Relaxed structures: Mo3Al

Films of Mo3Al with (010) faces were cut to different thicknesses. Each has the bulk's composition, and bare surfaces. Indices refer to the conventional cell of the ordered crystal (Immm). On the cubic axes of the simpler crystal in which Al and Mo aren't told apart, (010) is of the type {110}. The in-plane lattice was held at the bulk's, and all atoms relaxed.

Mo3Al (Immm), relaxed in PBEsol (GPAW):
{"group": "Immm", "cell": {"a": 3.151, "b": 4.378, "c": 8.761}, "sites": [["Al", "2d", 0, 0.5, 0], ["Mo", "2b", 0, 0.5, 0.5], ["Mo", "4i", 0, 0, 0.2392]]}

Mo3Al (Immm), relaxed in PW91 (SIESTA):
{"group": "Immm", "cell": {"a": 3.19, "b": 4.428, "c": 8.861}, "sites": [["Al", "2d", 0, 0.5, 0], ["Mo", "2b", 0, 0.5, 0.5], ["Mo", "4i", 0, 0, 0.2391]]}

The (010) surface of Mo3Al (Immm), 4.4 Å film, relaxed in PBEsol (GPAW):
8
Lattice="8.7614 0 0 0 3.1507 0 0 0 15.1898" pbc="T T F"
Mo 4.381 0 6.432
Al 0 0 6.508
Mo 2.33 1.575 6.634
Mo 6.431 1.575 6.634
Mo 2.05 0 8.556
Mo 6.711 0 8.556
Al 4.381 1.575 8.682
Mo 0 1.575 8.758

The (010) surface of Mo3Al (Immm), 4.4 Å film, relaxed in PW91 (SIESTA):
8
Lattice="8.861 0 0 0 3.1903 0 0 0 15.1898" pbc="T T F"
Mo 4.431 0 6.42
Al 0 0 6.481
Mo 2.351 1.595 6.62
Mo 6.51 1.595 6.62
Mo 2.079 0 8.569
Mo 6.782 0 8.569
Al 4.431 1.595 8.709
Mo 0 1.595 8.77

The (010) surface of Mo3Al (Immm), 6.6 Å film, relaxed in PBEsol (GPAW):
12
Lattice="8.7614 0 0 0 3.1507 0 0 0 17.3795" pbc="T T F"
Al 0 0 6.504
Mo 4.381 0 6.484
Mo 2.351 1.575 6.597
Mo 6.41 1.575 6.597
Mo 2.162 0 8.69
Mo 6.6 0 8.69
Mo 0 1.575 8.69
Al 4.381 1.575 8.69
Mo 2.351 1.575 10.783
Mo 6.41 1.575 10.783
Al 0 0 10.876
Mo 4.381 0 10.895

The (010) surface of Mo3Al (Immm), 6.6 Å film, relaxed in PW91 (SIESTA):
12
Lattice="8.861 0 0 0 3.1903 0 0 0 17.3795" pbc="T T F"
Al 0 0 6.471
Mo 4.431 0 6.462
Mo 2.377 1.595 6.569
Mo 6.484 1.595 6.569
Mo 2.185 0 8.69
Mo 6.676 0 8.69
Mo 0 1.595 8.69
Al 4.431 1.595 8.69
Mo 2.377 1.595 10.81
Mo 6.484 1.595 10.81
Al 0 0 10.909
Mo 4.431 0 10.917

The (010) surface of Mo3Al (Immm), 8.8 Å film, relaxed in PBEsol (GPAW):
16
Lattice="8.7614 0 0 0 3.1507 0 0 0 19.5693" pbc="T T F"
Al 0 0 6.518
Mo 4.381 0 6.477
Mo 2.348 1.575 6.6
Mo 6.414 1.575 6.6
Mo 2.127 0 8.655
Mo 6.635 0 8.655
Mo 0 1.575 8.724
Al 4.381 1.575 8.684
Mo 4.381 0 10.845
Al 0 0 10.885
Mo 2.254 1.575 10.914
Mo 6.508 1.575 10.914
Mo 2.033 0 12.969
Mo 6.728 0 12.969
Mo 0 1.575 13.092
Al 4.381 1.575 13.051

The (010) surface of Mo3Al (Immm), 8.8 Å film, relaxed in PW91 (SIESTA):
16
Lattice="8.861 0 0 0 3.1903 0 0 0 19.5693" pbc="T T F"
Mo 4.431 0 6.44
Al 0 0 6.476
Mo 2.372 1.595 6.565
Mo 6.489 1.595 6.565
Mo 2.15 0 8.637
Mo 6.711 0 8.637
Mo 0 1.595 8.719
Al 4.431 1.595 8.67
Mo 4.431 0 10.85
Al 0 0 10.899
Mo 2.281 1.595 10.933
Mo 6.58 1.595 10.933
Mo 2.059 0 13.004
Mo 6.802 0 13.004
Mo 0 1.595 13.129
Al 4.431 1.595 13.093
